Relaxed structures: SnTiO2Se

Hydrostatic pressure was applied to SnTiO2Se. The atoms and the lattice relaxed at each pressure.

SnTiO2Se (Pmm2), unstable to distortion according to a learned potential, relaxed in PBEsol (GPAW):
{"group": "Pmm2", "cell": {"a": 3.678, "b": 5.081, "c": 4.592}, "sites": [["O", "1b", 0, 0.5, 0.5023], ["O", "1d", 0.5, 0.5, 0.0173], ["Se", "1c", 0.5, 0, 0.4835], ["Sn", "1a", 0, 0, 0.9153], ["Ti", "1d", 0.5, 0.5, 0.3913]]}

SnTiO2Se (Pmm2), at 5 GPa, relaxed in PBEsol (GPAW):
{"group": "Pmm2", "cell": {"a": 3.855, "b": 4.937, "c": 4.033}, "sites": [["O", "1b", 0, 0.5, 0.4266], ["O", "1d", 0.5, 0.5, 0.9487], ["Se", "1c", 0.5, 0, 0.5242], ["Sn", "1a", 0, 0, 0.0237], ["Ti", "1d", 0.5, 0.5, 0.3866]]}

SnTiO2Se (Pmm2), at 10 GPa, relaxed in PBEsol (GPAW):
{"group": "Pmm2", "cell": {"a": 3.859, "b": 4.837, "c": 3.916}, "sites": [["O", "1b", 0, 0.5, 0.4108], ["O", "1d", 0.5, 0.5, 0.9315], ["Se", "1c", 0.5, 0, 0.538], ["Sn", "1a", 0, 0, 0.0401], ["Ti", "1d", 0.5, 0.5, 0.3895]]}

SnTiO2Se (Pmm2), at 15 GPa, relaxed in PBEsol (GPAW):
{"group": "Pmm2", "cell": {"a": 3.846, "b": 4.759, "c": 3.859}, "sites": [["O", "1b", 0, 0.5, 0.4016], ["O", "1d", 0.5, 0.5, 0.9229], ["Se", "1c", 0.5, 0, 0.5462], ["Sn", "1a", 0, 0, 0.0482], ["Ti", "1d", 0.5, 0.5, 0.391]]}

SnTiO2Se (Pmm2), at 20 GPa, relaxed in PBEsol (GPAW):
{"group": "Pmm2", "cell": {"a": 3.823, "b": 4.696, "c": 3.827}, "sites": [["O", "1b", 0, 0.5, 0.3975], ["O", "1d", 0.5, 0.5, 0.9185], ["Se", "1c", 0.5, 0, 0.5514], ["Sn", "1a", 0, 0, 0.0516], ["Ti", "1d", 0.5, 0.5, 0.3907]]}
